Relaxed structures: TaNbAs4

In TaNbAs4, a fraction x of the As atoms was replaced by P. Every composition used one cell of 12 atoms with 8 of these sites, and the atoms and the lattice relaxed.

TaNbAs4 (P1), relaxed in r2SCAN:
12
Lattice="-4.6835 1.7089 0.0068 0.001 6.8385 -0.0013 -0.8283 -1.7084 -6.7931" pbc="T T T"
As -3.503 1.71 -6.179
As -3.502 5.13 -6.18
As -1.406 0.001 -4.749
As -1.406 3.42 -4.75
Nb -4.079 3.419 -4.125
Nb -4.079 6.838 -4.126
As -3.245 1.708 -2.248
As -3.245 5.127 -2.248
As -0.837 1.712 -1.868
As -0.836 5.131 -1.868
Ta -0.003 0 -0.003
Ta -0.003 3.42 -0.003

TaNbAs4 (P1), relaxed in PBEsol:
12
Lattice="-4.6646 1.6829 -0.0017 0.0022 6.7377 -0.0015 -0.8376 -1.6832 -6.7479" pbc="T T T"
Ta -0.837 1.686 -6.744
Ta -0.836 5.055 -6.745
As -3.489 1.685 -6.16
As -3.487 5.054 -6.161
As -1.42 0 -4.696
As -1.419 3.369 -4.697
Nb -4.072 3.368 -4.111
Nb -4.071 6.737 -4.111
As -3.243 1.682 -2.238
As -3.242 5.051 -2.238
As -0.83 1.686 -1.863
As -0.829 5.055 -1.864

TaNbAs4 (P1), relaxed in HISS:
12
Lattice="-4.649 1.6896 0.0064 0.0009 6.7608 -0.0006 -0.823 -1.6897 -6.738" pbc="T T T"
As -3.474 1.69 -6.128
As -3.474 5.071 -6.129
As -1.398 0 -4.7
As -1.398 3.381 -4.701
Nb -4.05 3.38 -4.091
Nb -4.049 6.76 -4.091
As -3.215 1.69 -2.229
As -3.214 5.07 -2.229
As -0.839 1.69 -1.863
As -0.838 5.071 -1.863
Ta -0.004 0.001 -0.005
Ta -0.003 3.381 -0.005

Ta2Nb2As7P (P1), relaxed in PBEsol:
12
Lattice="-4.6373 1.6769 0.0045 0.0016 6.712 -0.0003 -0.824 -1.6779 -6.7002" pbc="T T T"
Ta -5.457 6.708 -6.694
As -3.44 1.676 -6.107
As -3.446 5.037 -6.119
As -1.385 0.003 -4.653
As -1.398 3.351 -4.661
Nb -4.023 3.373 -4.058
Nb -4.027 6.691 -4.05
As -3.218 1.668 -2.211
P -3.262 5.035 -2.224
As -0.818 1.685 -1.855
As -0.914 5.033 -1.863
Ta -4.613 5.039 -0.021

Ta2Nb2As7P (P1), relaxed in HISS:
12
Lattice="-4.6219 1.6834 0.0129 0.0006 6.7353 0.0002 -0.8089 -1.6841 -6.6925" pbc="T T T"
As -3.425 1.682 -6.076
As -3.433 5.053 -6.086
As -1.365 0.004 -4.66
As -1.378 3.363 -4.668
Nb -4.003 3.384 -4.039
Nb -4.008 6.717 -4.032
As -3.191 1.677 -2.203
P -3.222 5.054 -2.218
As -0.828 1.688 -1.854
As -0.918 5.049 -1.863
Ta -4.603 5.056 -0.022
Ta -0.001 6.732 -0.006

Ta2Nb2As3P5 (P1), relaxed in PBEsol:
12
Lattice="-4.5054 1.6422 -0.0019 0.0015 6.5732 -0.0017 -0.8093 -1.6418 -6.637" pbc="T T T"
Ta -5.266 0.019 -6.636
Ta -0.813 1.629 -6.618
As -3.315 4.927 -6.057
P -3.36 1.646 -6.004
P -1.331 -0.001 -4.651
P -1.319 3.289 -4.657
Nb -3.896 3.274 -4.034
Nb -3.906 6.584 -4.025
P -3.173 1.645 -2.203
P -3.191 4.926 -2.193
As -0.882 1.646 -1.86
As -0.89 4.931 -1.845

Ta2Nb2As3P5 (P1), relaxed in HISS:
12
Lattice="-4.4944 1.65 0.005 0.0003 6.601 -0.0006 -0.7973 -1.6497 -6.6256" pbc="T T T"
Ta -0.806 1.636 -6.613
P -3.357 1.653 -5.979
As -3.311 4.948 -6.027
P -1.302 3.302 -4.654
P -1.312 -0.001 -4.649
Nb -3.882 3.29 -4.016
Nb -3.892 6.612 -4.007
P -3.143 1.654 -2.194
P -3.16 4.949 -2.183
As -0.885 1.65 -1.861
As -0.895 4.949 -1.846
Ta -4.452 1.667 0.003

Ta2Nb2AsP7 (P1), relaxed in PBEsol:
12
Lattice="-4.4358 1.6285 -0.0006 0.0003 6.515 0.0002 -0.7952 -1.629 -6.5854" pbc="T T T"
Ta -0.794 4.872 -6.582
P -3.313 1.623 -5.97
P -3.303 4.89 -5.962
P -1.331 0.003 -4.63
P -1.322 3.254 -4.617
Nb -3.84 3.259 -4.008
Nb -3.859 6.509 -3.984
P -3.144 1.62 -2.178
P -3.022 4.888 -2.171
As -0.877 1.638 -1.845
P -0.83 4.886 -1.826
Ta -4.423 4.903 -0.011

Ta2Nb2AsP7 (P1), relaxed in HISS:
12
Lattice="-4.4278 1.6336 0.0051 0.0008 6.5369 0.001 -0.7857 -1.6353 -6.5769" pbc="T T T"
P -3.31 1.629 -5.948
P -3.3 4.906 -5.939
P -1.314 0.001 -4.629
P -1.304 3.265 -4.617
Nb -3.829 3.269 -3.995
Nb -3.846 6.532 -3.969
P -3.114 1.628 -2.171
P -3.005 4.906 -2.163
As -0.875 1.639 -1.847
P -0.842 4.899 -1.827
Ta -4.419 4.918 -0.008
Ta 0 6.522 -0.003

TaNbP4 (P1), relaxed in r2SCAN:
12
Lattice="-4.4326 1.6472 0.0127 0.0002 6.5896 -0.001 -0.7748 -1.6464 -6.5766" pbc="T T T"
P -3.313 1.647 -5.94
P -3.313 4.942 -5.94
P -1.32 0.001 -4.637
P -1.32 3.296 -4.637
Nb -3.848 3.294 -3.961
Nb -3.848 6.589 -3.962
P -3.013 1.646 -2.157
P -3.013 4.941 -2.157
P -0.842 1.649 -1.821
P -0.842 4.944 -1.821
Ta -0.012 0.001 -0.031
Ta -0.012 3.296 -0.031

TaNbP4 (P1), relaxed in PBEsol:
12
Lattice="-4.4091 1.623 0.0059 0.0005 6.4935 -0.0013 -0.7806 -1.6222 -6.5324" pbc="T T T"
P -3.294 1.623 -5.917
P -3.293 4.87 -5.917
P -1.33 0.002 -4.587
P -1.33 3.249 -4.587
Nb -3.835 3.246 -3.944
Nb -3.834 6.493 -3.945
P -3.01 1.622 -2.147
P -3.01 4.869 -2.148
P -0.832 1.626 -1.817
P -0.832 4.872 -1.817
Ta -0.01 0.001 -0.026
Ta -0.01 3.248 -0.027

TaNbP4 (P1), relaxed in HISS:
12
Lattice="-4.4039 1.6279 0.0121 0.001 6.5144 -0.0001 -0.7711 -1.6286 -6.5258" pbc="T T T"
P -3.29 1.628 -5.895
P -3.289 4.886 -5.895
P -1.313 0 -4.588
P -1.313 3.257 -4.588
Nb -3.824 3.257 -3.932
Nb -3.823 6.514 -3.932
P -2.991 1.629 -2.139
P -2.991 4.887 -2.139
P -0.84 1.627 -1.818
P -0.84 4.884 -1.818
Ta -0.012 0 -0.031
Ta -0.012 3.257 -0.031
